Relaxed structures: Ca3SiO

In Ca3SiO, a fraction x of the O atoms was replaced by S. Every composition used one cell of 10 atoms with 2 of these sites, and the atoms and the lattice relaxed.

Ca3SiO (Imma), relaxed in PBEsol+D3(BJ) (VASP):
{"group": "Imma", "cell": {"a": 6.497, "b": 9.187, "c": 6.514}, "sites": [["Ca", "4e", 0, 0.25, 0.0288], ["Ca", "8g", 0.25, 0.0145, 0.75], ["O", "4a", 0, 0, 0], ["Si", "4e", 0, 0.25, 0.5003]]}

Ca3SiO (Imma), relaxed in BEEF-vdW (VASP):
{"group": "Imma", "cell": {"a": 6.689, "b": 9.467, "c": 6.725}, "sites": [["Ca", "4e", 0, 0.25, 0.0487], ["Ca", "8g", 0.25, 0.0251, 0.75], ["O", "4a", 0, 0, 0], ["Si", "4e", 0, 0.25, 0.5019]]}

Ca6Si2SO (C2/m), unstable to distortion according to a learned potential, relaxed in HSE06 (our DFT code):
{"group": "C2/m", "cell": {"a": 12.063, "b": 6.926, "c": 7.04, "beta": 124.09}, "sites": [["Ca", "4i", 0.237, 0.5, 0.8315], ["Ca", "8j", 0.0535, 0.2605, 0.3203], ["O", "2d", 0, 0.5, 0.5], ["S", "2a", 0, 0, 0], ["Si", "4i", 0.2459, 0, 0.7333]]}

Ca6Si2SO (C2/m), unstable to distortion according to a learned potential, relaxed in r2SCAN (our DFT code):
{"group": "C2/m", "cell": {"a": 12.047, "b": 6.92, "c": 7.032, "beta": 124.12}, "sites": [["Ca", "4i", 0.2367, 0.5, 0.8311], ["Ca", "8j", 0.0534, 0.2606, 0.3202], ["O", "2d", 0, 0.5, 0.5], ["S", "2a", 0, 0, 0], ["Si", "4i", 0.2457, 0, 0.7331]]}

Ca6Si2SO (C2/m), unstable to distortion according to a learned potential, relaxed in PBEsol+D3(BJ) (VASP):
{"group": "C2/m", "cell": {"a": 11.764, "b": 6.763, "c": 6.906, "beta": 124.59}, "sites": [["Ca", "4i", 0.2361, 0.5, 0.8276], ["Ca", "8j", 0.051, 0.2605, 0.3173], ["O", "2d", 0, 0.5, 0.5], ["S", "2a", 0, 0, 0], ["Si", "4i", 0.2464, 0, 0.7368]]}

Ca6Si2SO (C2/m), unstable to distortion according to a learned potential, relaxed in BEEF-vdW (VASP):
{"group": "C2/m", "cell": {"a": 12.138, "b": 6.968, "c": 7.075, "beta": 123.81}, "sites": [["Ca", "4i", 0.2374, 0.5, 0.8372], ["Ca", "8j", 0.0569, 0.2601, 0.3238], ["O", "2d", 0, 0.5, 0.5], ["S", "2a", 0, 0, 0], ["Si", "4i", 0.2454, 0, 0.7307]]}

Ca6Si2SO (C2/m), unstable to distortion according to a learned potential, relaxed in HISS (our DFT code):
{"group": "C2/m", "cell": {"a": 12.057, "b": 6.92, "c": 7.035, "beta": 124.13}, "sites": [["Ca", "4i", 0.2368, 0.5, 0.8306], ["Ca", "8j", 0.0531, 0.2606, 0.32], ["O", "2d", 0, 0.5, 0.5], ["S", "2a", 0, 0, 0], ["Si", "4i", 0.2461, 0, 0.7339]]}

Ca6Si2SO (C2/m), unstable to distortion according to a learned potential, relaxed in LDA (SIESTA):
{"group": "C2/m", "cell": {"a": 11.792, "b": 6.79, "c": 6.911, "beta": 124.52}, "sites": [["Ca", "4i", 0.2358, 0.5, 0.8256], ["Ca", "8j", 0.0503, 0.2609, 0.3169], ["O", "2d", 0, 0.5, 0.5], ["S", "2a", 0, 0, 0], ["Si", "4i", 0.2463, 0, 0.7363]]}

Ca3SiS (Imma), unstable to distortion according to a learned potential, relaxed in HSE06 (our DFT code):
{"group": "Imma", "cell": {"a": 7.271, "b": 10.771, "c": 7.266}, "sites": [["Ca", "4e", 0, 0.25, 0.8737], ["Ca", "8g", 0.25, 0.0782, 0.25], ["S", "4a", 0, 0, 0], ["Si", "4e", 0, 0.25, 0.4711]]}

Ca3SiS (Imma), unstable to distortion according to a learned potential, relaxed in PBEsol+D3(BJ) (VASP):
{"group": "Imma", "cell": {"a": 7.087, "b": 10.342, "c": 7.164}, "sites": [["Ca", "4e", 0, 0.25, 0.1229], ["Ca", "8g", 0.25, 0.0744, 0.75], ["S", "4a", 0, 0, 0], ["Si", "4e", 0, 0.25, 0.5236]]}

Ca3SiS (Imma), unstable to distortion according to a learned potential, relaxed in HISS (our DFT code):
{"group": "Imma", "cell": {"a": 7.267, "b": 10.787, "c": 7.265}, "sites": [["Ca", "4e", 0, 0.25, 0.8735], ["Ca", "8g", 0.25, 0.0786, 0.25], ["S", "4a", 0, 0, 0], ["Si", "4e", 0, 0.25, 0.4711]]}
